Trigonal Mo3CP2 from first principles

Mo3CP2 was derived from MoP (P-6m2) by replacing 33.3% of the P by C in an ordered pattern.

Method
The DFT code relaxed the cell in PBEsol, with the DFT code's soft PAW datasets, plane waves to 420 eV, Gaussian smearing of 0.1 eV. A copy was also relaxed with the machine-learned potential PET-MAD-S 1.6.

Computing times, on virtual CPUs of a shared Intel Xeon (Granite Rapids) server
Method | k-points | One run
PBEsol | 10×10×10 | 85 s on 1 CPU
r2SCAN+SOC | 10×10×10 | 8.1 min on 1 CPU
PET-MAD-S 1.6 | n/a | under 1 s on 1 CPU
One run is the wall time to compute the 6-atom cell from scratch, at fixed geometry with those k-points, plus any analysis of its bands, orbitals and charges, which differs between methods.

The density of states is a broadened average over interpolated bands, and can be 20% or more from the value at the Fermi level itself. The formation energy's elemental references include diamond-cubic C and orthorhombic P.

Structure
data_Mo3CP2
_symmetry_space_group_name_H-M 'R32'
_symmetry_Int_Tables_number 155
_cell_length_a 5.404
_cell_length_b 5.404
_cell_length_c 9.135
_cell_angle_alpha 90
_cell_angle_beta 90
_cell_angle_gamma 120
loop_
_atom_site_label
_atom_site_fract_x
_atom_site_fract_y
_atom_site_fract_z
C1 0 0 0
P1 0 0 0.3439
Mo1 0 0.6424 0.5

Properties
Property | PBEsol | PET-MAD-S 1.6
Formation energy (eV/atom) | −0.405 | −0.357
Bulk modulus (GPa) | 268 | 241
Density of states within 0.4 eV of E_F (states/eV per atom) | 0.43 | n/a
Shear modulus (GPa) | 144 | 158

Stability
At 0 K, PBEsol finds no imaginary vibration at the zone centre.